Relaxed structures: HgZnS2

Films of HgZnS2 with (11-20) faces were cut to different thicknesses. Each has the bulk's composition, and bare surfaces. The in-plane lattice was held at the bulk's, and all atoms relaxed.

The (11-20) surface of HgZnS2 (P3m1), 4.0 Å film, relaxed in PBE (VASP):
8
Lattice="6.6859 0 0 0 6.9666 0 0 0 15.0097" pbc="T T F"
S 1.105 5.878 6.222
S 4.185 1.075 6.515
Zn 3.184 6.078 7.133
Hg 6.57 0.902 7.232
Hg 6.57 4.386 7.778
Zn 3.184 2.595 7.876
S 4.185 4.558 8.495
S 1.105 2.394 8.788

The (11-20) surface of HgZnS2 (P3m1), 6.0 Å film, relaxed in PBE (VASP):
12
Lattice="6.6859 0 0 0 6.9666 0 0 0 17.0193" pbc="T T F"
S 1.099 5.653 6.264
S 4.084 1.326 6.496
Hg 6.432 0.683 6.717
Zn 3.176 6.245 6.97
S 1.035 2.208 8.51
Zn 3.416 2.408 8.51
Hg 0.235 4.615 8.51
S 4.177 4.755 8.51
Zn 3.176 6.245 10.049
Hg 6.432 0.683 10.302
S 4.084 1.326 10.523
S 1.099 5.653 10.755

The (11-20) surface of HgZnS2 (P3m1), 8.0 Å film, relaxed in PBE (VASP):
16
Lattice="6.6859 0 0 0 6.9666 0 0 0 19.029" pbc="T T F"
S 1.094 5.725 6.17
S 4.079 1.249 6.551
Hg 6.465 0.742 6.856
Zn 3.139 6.19 7.06
Hg 0.073 4.622 8.237
Zn 3.394 2.374 8.485
S 4.137 4.692 8.537
S 1.019 2.272 8.555
S 4.137 1.209 10.492
S 1.019 5.755 10.474
Zn 3.394 5.857 10.544
Hg 0.073 1.138 10.792
Zn 3.139 2.707 11.969
Hg 6.465 4.225 12.174
S 4.079 4.733 12.478
S 1.094 2.242 12.859
